Relaxed structures: Ca2AgIn8

One point defect at a time was put into Ca2AgIn8: Ca vacancy; In vacancy (site 1 of 3); In vacancy (site 2 of 3). The perfect cell has 33 atoms. Its lattice was held, and the atoms relaxed.

Ca2AgIn8 (P4/mmm), relaxed in r2SCAN:
{"group": "P4/mmm", "cell": {"a": 4.809, "c": 12.017}, "sites": [["Ag", "1a", 0, 0, 0], ["Ca", "2g", 0, 0, 0.3134], ["In", "2e", 0, 0.5, 0.5], ["In", "2h", 0.5, 0.5, 0.3054], ["In", "4i", 0, 0.5, 0.1302]]}

Ca2AgIn8 (P4/mmm), relaxed in PBEsol:
{"group": "P4/mmm", "cell": {"a": 4.756, "c": 11.926}, "sites": [["Ag", "1a", 0, 0, 0], ["Ca", "2g", 0, 0, 0.3131], ["In", "2e", 0, 0.5, 0.5], ["In", "2h", 0.5, 0.5, 0.3082], ["In", "4i", 0, 0.5, 0.1308]]}

A neutral Ca vacancy in Ca2AgIn8 (P4/mmm), 33-atom cell, relaxed in r2SCAN:
{"group": "Cmm2", "cell": {"a": 6.801, "b": 20.404, "c": 12.017}, "sites": [["Ag", "2a", 0, 0, 0.9948], ["Ag", "4e", 0, 0.3358, 0.0074], ["Ca", "2a", 0, 0, 0.6887], ["Ca", "4e", 0, 0.3325, 0.3131], ["Ca", "4e", 0, 0.3355, 0.682], ["In", "2b", 0, 0.5, 0.307], ["In", "2b", 0, 0.5, 0.6927], ["In", "4c", 0.25, 0.25, 0.1306], ["In", "4c", 0.25, 0.25, 0.5004], ["In", "4c", 0.25, 0.25, 0.8719], ["In", "4e", 0, 0.1642, 0.3047], ["In", "4e", 0, 0.1673, 0.6958], ["In", "8f", 0.2353, 0.0787, 0.4872], ["In", "8f", 0.24, 0.0788, 0.1393], ["In", "8f", 0.2467, 0.4157, 0.8717]]}

A neutral Ca vacancy in Ca2AgIn8 (P4/mmm), 33-atom cell, relaxed in PBEsol:
{"group": "Cmm2", "cell": {"a": 6.726, "b": 20.177, "c": 11.926}, "sites": [["Ag", "2a", 0, 0, 0.9954], ["Ag", "4e", 0, 0.3356, 0.0066], ["Ca", "2a", 0, 0, 0.6888], ["Ca", "4e", 0, 0.3326, 0.3127], ["Ca", "4e", 0, 0.3351, 0.683], ["In", "2b", 0, 0.5, 0.3091], ["In", "2b", 0, 0.5, 0.6893], ["In", "4c", 0.25, 0.25, 0.1311], ["In", "4c", 0.25, 0.25, 0.5001], ["In", "4c", 0.25, 0.25, 0.8712], ["In", "4e", 0, 0.1645, 0.3075], ["In", "4e", 0, 0.1671, 0.6923], ["In", "8f", 0.2372, 0.0791, 0.4886], ["In", "8f", 0.2407, 0.0792, 0.1395], ["In", "8f", 0.2471, 0.4159, 0.8709]]}

A neutral In vacancy (site 1 of 3) in Ca2AgIn8 (P4/mmm), 33-atom cell, relaxed in r2SCAN:
{"group": "P2/m", "cell": {"a": 6.801, "b": 12.017, "c": 10.754, "beta": 108.43}, "sites": [["Ag", "1c", 0, 0, 0.5], ["Ag", "2m", 0.3311, 0, 0.1657], ["Ca", "2k", 0, 0.3133, 0.5], ["Ca", "4o", 0.3238, 0.3168, 0.1633], ["In", "1e", 0.5, 0.5, 0], ["In", "2i", 0, 0.132, 0], ["In", "2j", 0.5, 0.1311, 0], ["In", "2l", 0.5, 0.3034, 0.5], ["In", "2n", 0.1485, 0.5, 0.3269], ["In", "2n", 0.349, 0.5, 0.6559], ["In", "4o", 0.1672, 0.1303, 0.3337], ["In", "4o", 0.1711, 0.3111, 0.8338], ["In", "4o", 0.3308, 0.1308, 0.6715]]}

A neutral In vacancy (site 1 of 3) in Ca2AgIn8 (P4/mmm), 33-atom cell, relaxed in PBEsol:
{"group": "P2/m", "cell": {"a": 6.726, "b": 11.926, "c": 10.634, "beta": 108.43}, "sites": [["Ag", "1c", 0, 0, 0.5], ["Ag", "2m", 0.3346, 0, 0.1658], ["Ca", "2k", 0, 0.3127, 0.5], ["Ca", "4o", 0.3394, 0.3166, 0.1633], ["In", "1b", 0, 0.5, 0], ["In", "2i", 0, 0.1319, 0], ["In", "2j", 0.5, 0.1324, 0], ["In", "2l", 0.5, 0.3059, 0.5], ["In", "2n", 0.1863, 0.5, 0.341], ["In", "2n", 0.326, 0.5, 0.6689], ["In", "4o", 0.1596, 0.1314, 0.3285], ["In", "4o", 0.1636, 0.3145, 0.8338], ["In", "4o", 0.3333, 0.131, 0.6667]]}

A neutral In vacancy (site 2 of 3) in Ca2AgIn8 (P4/mmm), 33-atom cell, relaxed in r2SCAN:
{"group": "Cmm2", "cell": {"a": 6.801, "b": 20.404, "c": 12.017}, "sites": [["Ag", "2a", 0, 0, 0.005], ["Ag", "4e", 0, 0.3321, 0.9969], ["Ca", "2a", 0, 0, 0.3135], ["Ca", "2a", 0, 0, 0.6875], ["Ca", "4e", 0, 0.3315, 0.3133], ["Ca", "4e", 0, 0.3342, 0.6874], ["In", "2b", 0, 0.5, 0.7054], ["In", "4c", 0.25, 0.25, 0.128], ["In", "4c", 0.25, 0.25, 0.4996], ["In", "4c", 0.25, 0.25, 0.8663], ["In", "4e", 0, 0.1626, 0.3011], ["In", "4e", 0, 0.1654, 0.6858], ["In", "8f", 0.2291, 0.4218, 0.133], ["In", "8f", 0.2422, 0.4188, 0.4997], ["In", "8f", 0.2432, 0.0843, 0.8732]]}

A neutral In vacancy (site 2 of 3) in Ca2AgIn8 (P4/mmm), 33-atom cell, relaxed in PBEsol:
{"group": "Cmm2", "cell": {"a": 6.726, "b": 20.177, "c": 11.926}, "sites": [["Ag", "2a", 0, 0, 0.0044], ["Ag", "4e", 0, 0.3323, 0.9978], ["Ca", "2a", 0, 0, 0.3133], ["Ca", "2a", 0, 0, 0.6876], ["Ca", "4e", 0, 0.3317, 0.3129], ["Ca", "4e", 0, 0.3341, 0.6877], ["In", "2b", 0, 0.5, 0.7013], ["In", "4c", 0.25, 0.25, 0.129], ["In", "4c", 0.25, 0.25, 0.4996], ["In", "4c", 0.25, 0.25, 0.8661], ["In", "4e", 0, 0.1633, 0.305], ["In", "4e", 0, 0.1653, 0.6842], ["In", "8f", 0.2318, 0.4213, 0.1339], ["In", "8f", 0.242, 0.419, 0.4989], ["In", "8f", 0.2447, 0.0841, 0.8724]]}
